Relaxed structures: La2Cu3GaGe4

One point defect at a time was put into La2Cu3GaGe4: Cu-on-Ge antisite (site 1 of 3); Ga-on-Ge antisite (site 2 of 3); Ga-on-Ge antisite (site 3 of 3). The perfect cell has 30 atoms. Its lattice was held, and the atoms relaxed.

La2Cu3GaGe4 (P-4m2), relaxed in r2SCAN:
{"group": "P-4m2", "cell": {"a": 4.253, "c": 10.279}, "sites": [["Cu", "1a", 0, 0, 0], ["Cu", "2g", 0, 0.5, 0.375], ["Ga", "1b", 0.5, 0.5, 0], ["Ge", "1c", 0.5, 0.5, 0.5], ["Ge", "1d", 0, 0, 0.5], ["Ge", "2g", 0, 0.5, 0.1399], ["La", "2g", 0, 0.5, 0.7464]]}

La2Cu3GaGe4 (P-4m2), relaxed in r2SCAN+D3(BJ):
{"group": "P-4m2", "cell": {"a": 4.228, "c": 10.206}, "sites": [["Cu", "1a", 0, 0, 0], ["Cu", "2g", 0, 0.5, 0.3748], ["Ga", "1b", 0.5, 0.5, 0], ["Ge", "1c", 0.5, 0.5, 0.5], ["Ge", "1d", 0, 0, 0.5], ["Ge", "2g", 0, 0.5, 0.1398], ["La", "2g", 0, 0.5, 0.7465]]}

A neutral Cu-on-Ge antisite (site 1 of 3) in La2Cu3GaGe4 (P-4m2), 30-atom cell, relaxed in r2SCAN:
{"group": "C222", "cell": {"a": 6.014, "b": 18.042, "c": 10.279}, "sites": [["Cu", "2a", 0, 0, 0], ["Cu", "2c", 0, 0.5, 0.5], ["Cu", "4g", 0, 0.3319, 0], ["Cu", "4k", 0.25, 0.25, 0.3805], ["Cu", "8l", 0.244, 0.0824, 0.6258], ["Ga", "2b", 0, 0.5, 0], ["Ga", "4g", 0, 0.1673, 0], ["Ge", "2d", 0, 0, 0.5], ["Ge", "4h", 0, 0.1654, 0.5], ["Ge", "4h", 0, 0.3406, 0.5], ["Ge", "4k", 0.25, 0.25, 0.1422], ["Ge", "8l", 0.2493, 0.4166, 0.86], ["La", "4k", 0.25, 0.25, 0.7409], ["La", "8l", 0.2496, 0.4166, 0.2561]]}

A neutral Cu-on-Ge antisite (site 1 of 3) in La2Cu3GaGe4 (P-4m2), 30-atom cell, relaxed in PBEsol:
{"group": "C222", "cell": {"a": 5.994, "b": 17.982, "c": 10.073}, "sites": [["Cu", "2a", 0, 0, 0], ["Cu", "2c", 0, 0.5, 0.5], ["Cu", "4g", 0, 0.3322, 0], ["Cu", "4k", 0.25, 0.25, 0.3808], ["Cu", "8l", 0.2445, 0.0824, 0.6243], ["Ga", "2b", 0, 0.5, 0], ["Ga", "4g", 0, 0.1672, 0], ["Ge", "2d", 0, 0, 0.5], ["Ge", "4h", 0, 0.1658, 0.5], ["Ge", "4h", 0, 0.3397, 0.5], ["Ge", "4k", 0.25, 0.25, 0.1422], ["Ge", "8l", 0.2493, 0.4166, 0.8595], ["La", "4k", 0.25, 0.25, 0.7421], ["La", "8l", 0.2495, 0.4166, 0.2557]]}

A neutral Cu-on-Ge antisite (site 1 of 3) in La2Cu3GaGe4 (P-4m2), 30-atom cell, relaxed in r2SCAN+D3(BJ):
{"group": "C222", "cell": {"a": 5.979, "b": 17.936, "c": 10.206}, "sites": [["Cu", "2a", 0, 0, 0], ["Cu", "2c", 0, 0.5, 0.5], ["Cu", "4g", 0, 0.3317, 0], ["Cu", "4k", 0.25, 0.25, 0.3807], ["Cu", "8l", 0.2442, 0.0824, 0.6262], ["Ga", "2b", 0, 0.5, 0], ["Ga", "4g", 0, 0.1676, 0], ["Ge", "2d", 0, 0, 0.5], ["Ge", "4h", 0, 0.1653, 0.5], ["Ge", "4h", 0, 0.3405, 0.5], ["Ge", "4k", 0.25, 0.25, 0.1425], ["Ge", "8l", 0.2492, 0.4165, 0.8603], ["La", "4k", 0.25, 0.25, 0.7411], ["La", "8l", 0.2497, 0.4166, 0.2554]]}

A neutral Ga-on-Ge antisite (site 2 of 3) in La2Cu3GaGe4 (P-4m2), 30-atom cell, relaxed in r2SCAN:
{"group": "C222", "cell": {"a": 6.014, "b": 18.042, "c": 10.279}, "sites": [["Cu", "2a", 0, 0, 0], ["Cu", "4g", 0, 0.3319, 0], ["Cu", "4k", 0.25, 0.25, 0.3786], ["Cu", "8l", 0.2489, 0.4175, 0.6263], ["Ga", "2b", 0, 0.5, 0], ["Ga", "2d", 0, 0, 0.5], ["Ga", "4g", 0, 0.1682, 0], ["Ge", "2c", 0, 0.5, 0.5], ["Ge", "4h", 0, 0.1639, 0.5], ["Ge", "4h", 0, 0.3348, 0.5], ["Ge", "4k", 0.25, 0.25, 0.1422], ["Ge", "8l", 0.2499, 0.0838, 0.8611], ["La", "4k", 0.25, 0.25, 0.7429], ["La", "8l", 0.2497, 0.0834, 0.2528]]}

A neutral Ga-on-Ge antisite (site 2 of 3) in La2Cu3GaGe4 (P-4m2), 30-atom cell, relaxed in PBEsol:
{"group": "C222", "cell": {"a": 5.994, "b": 17.982, "c": 10.073}, "sites": [["Cu", "2a", 0, 0, 0], ["Cu", "4g", 0, 0.3321, 0], ["Cu", "4k", 0.25, 0.25, 0.379], ["Cu", "8l", 0.2487, 0.4173, 0.6253], ["Ga", "2b", 0, 0.5, 0], ["Ga", "2d", 0, 0, 0.5], ["Ga", "4g", 0, 0.1681, 0], ["Ge", "2c", 0, 0.5, 0.5], ["Ge", "4h", 0, 0.1643, 0.5], ["Ge", "4h", 0, 0.3345, 0.5], ["Ge", "4k", 0.25, 0.25, 0.142], ["Ge", "8l", 0.2496, 0.0837, 0.8612], ["La", "4k", 0.25, 0.25, 0.7444], ["La", "8l", 0.25, 0.4166, 0.2518]]}

A neutral Ga-on-Ge antisite (site 2 of 3) in La2Cu3GaGe4 (P-4m2), 30-atom cell, relaxed in r2SCAN+D3(BJ):
{"group": "C222", "cell": {"a": 5.979, "b": 17.936, "c": 10.206}, "sites": [["Cu", "2a", 0, 0, 0], ["Cu", "4g", 0, 0.3319, 0], ["Cu", "4k", 0.25, 0.25, 0.3782], ["Cu", "8l", 0.2489, 0.4175, 0.6266], ["Ga", "2b", 0, 0.5, 0], ["Ga", "2d", 0, 0, 0.5], ["Ga", "4g", 0, 0.1681, 0], ["Ge", "2c", 0, 0.5, 0.5], ["Ge", "4h", 0, 0.1639, 0.5], ["Ge", "4h", 0, 0.3348, 0.5], ["Ge", "4k", 0.25, 0.25, 0.1419], ["Ge", "8l", 0.2499, 0.0838, 0.8614], ["La", "4k", 0.25, 0.25, 0.7433], ["La", "8l", 0.2498, 0.0834, 0.2526]]}

A neutral Ga-on-Ge antisite (site 3 of 3) in La2Cu3GaGe4 (P-4m2), 30-atom cell, relaxed in r2SCAN:
30
Lattice="4.2526 4.2526 0 -8.5052 4.2526 0 0 0 10.2794" pbc="T T T"
Cu 0.018 4.255 0.007
Cu 4.235 4.25 0.007
Ga -2.126 6.379 0
Ge -2.125 4.247 1.432
Ge -6.381 4.258 1.432
Ge 2.126 4.253 1.454
La -4.246 2.126 2.606
La 0 2.126 2.62
La -4.259 6.38 2.606
Cu -6.373 4.245 3.856
Cu -2.132 4.261 3.856
Cu 2.126 4.253 3.874
Ge -2.133 2.136 5.136
Ge -4.253 4.253 5.142
Ge -0.009 4.26 5.137
Ge -6.372 6.369 5.136
Ge -2.126 6.379 5.142
Ge -4.244 8.498 5.137
Cu -4.256 2.129 6.43
Cu 0 2.126 6.406
Cu -4.249 6.376 6.43
La -6.376 4.251 7.676
La -2.129 4.255 7.676
La 2.126 4.253 7.651
Ga 0 2.126 8.825
Ge -4.262 6.392 8.858
Ge 0.009 6.366 8.858
Ga -2.082 2.113 10.262
Ga 2.082 2.14 10.262
Cu -4.253 4.253 10.277

A neutral Ga-on-Ge antisite (site 3 of 3) in La2Cu3GaGe4 (P-4m2), 30-atom cell, relaxed in PBEsol:
30
Lattice="4.2385 4.2385 0 -8.477 4.2385 0 0 0 10.0729" pbc="T T T"
Cu 0.014 4.242 0.009
Cu 4.224 4.235 0.009
Ga -2.119 6.358 0
Ge -6.36 4.246 1.402
Ge -2.117 4.231 1.402
Ge 2.119 4.239 1.42
La -4.234 2.12 2.543
La -4.243 6.357 2.543
La 0 2.119 2.559
Cu -6.353 4.231 3.787
Cu -2.124 4.246 3.787
Cu 2.119 4.239 3.801
Ge -2.127 2.127 5.034
Ge -4.239 4.239 5.038
Ge -0.007 4.247 5.035
Ge -6.35 6.35 5.034
Ge -2.119 6.358 5.039
Ge -4.231 8.469 5.035
Cu -4.242 2.123 6.293
Cu 0 2.119 6.263
Cu -4.235 6.354 6.293
La -6.352 4.234 7.531
La -2.125 4.243 7.531
La 2.119 4.239 7.511
Ga 0 2.119 8.645
Ge 0.011 6.345 8.681
Ge -4.25 6.371 8.681
Ga -2.076 2.107 10.058
Ga 2.076 2.132 10.058
Cu -4.239 4.239 10.07

A neutral Ga-on-Ge antisite (site 3 of 3) in La2Cu3GaGe4 (P-4m2), 30-atom cell, relaxed in r2SCAN+D3(BJ):
30
Lattice="4.2276 4.2276 0 -8.4551 4.2276 0 0 0 10.2058" pbc="T T T"
Cu 0.018 4.226 0.007
Cu 4.209 4.229 0.007
Ga -2.114 6.341 0
Ge -6.344 4.234 1.419
Ge -2.111 4.221 1.419
Ge 2.114 4.228 1.443
La -4.222 2.113 2.583
La 0 2.114 2.6
La -4.233 6.342 2.583
Cu -6.335 4.219 3.825
Cu -2.121 4.236 3.825
Cu 2.114 4.228 3.845
Ge -2.122 2.124 5.1
Ge -4.228 4.228 5.106
Ge -0.01 4.236 5.101
Ge -6.334 6.331 5.1
Ge -2.114 6.341 5.105
Ge -4.218 8.447 5.101
Cu -4.232 2.117 6.387
Cu 0 2.114 6.36
Cu -4.223 6.338 6.387
La -6.338 4.225 7.624
La -2.117 4.23 7.624
La 2.114 4.228 7.599
Ga 0 2.114 8.762
Ge 0.011 6.327 8.798
Ge -4.238 6.356 8.798
Ga -2.068 2.1 10.189
Ga 2.068 2.128 10.189
Cu -4.228 4.228 10.202
